MgZn3W4S16 (C2)

MgZn3W4S16 was built from ZnWO4 (P2/c) by replacing 25% of the Zn by Mg in an ordered pattern, then replacing O by S.

Method
r2SCAN: meta-GGA DFT (VASP), gave the structure
HSE06: hybrid DFT (VASP), at the r2SCAN geometry

Computing times, on virtual CPUs of a shared Intel Xeon server
Method | k-points | One run
r2SCAN (VASP) | 5×5×5 | 19 min on 16 CPUs
HSE06 (VASP) | 3×3×3 | 94 min on 16 CPUs
One run is the wall time to compute the 24-atom cell from scratch, at fixed geometry with those k-points, plus any analysis of its bands, orbitals and charges, which differs between methods.

An atom moved by 1.4 Å as the cell relaxed, so its bonds may not be those that it was built with. The cell's proportions changed by 36% as it relaxed. Spin-orbit coupling is left out of the properties listed below, though the crystal holds W. The formation energy's elemental references include the S8 molecule.

Structure
The crystal is monoclinic, C2 (No. 5), with a = 11.774 Å, b = 15.601 Å, c = 7.065 Å, β = 125.8°. Its sites are S 4c (0.4909, 0.4496, 0.249), 4c (0.0155, 0.4465, 0.752), 4c (0.2377, 0.3021, 0.248), 4c (0.2371, 0.7995, 0.245), 4c (0.2384, 0.0827, 0.732), 4c (0.2595, 0.0823, 0.274), 4c (0.0095, 0.1682, 0.269), 4c (0.0093, 0.6680, 0.274); Mg 2a (0, 0.5560, 0); Zn 2a (0, 0.0569, 0), 4c (0.2499, 0.1946, 0.003); W 4c (0.2500, 0.2141, 0.499), 2b (0, 0.0363, 1/2), 2b (0, 0.5357, 1/2).

Stability
At 0 K, the machine-learned potential PET-MAD-S 1.6 finds no imaginary vibration in a supercell of 48 atoms.

Properties
Band gap (eV): r2SCAN gives 0.41, HSE06 gives 0.84
Formation energy (eV/atom): r2SCAN gives −0.570
Volume per atom (Å³): r2SCAN gives 21.92
Harmonic-mean electron mass (m_e): r2SCAN gives 0.630

In r2SCAN the gap is indirect; the valence edge is mainly S p; the conduction edge is mainly W d and S p. PBEsol in the program VASP disagrees on the band gap, giving 0.15 eV.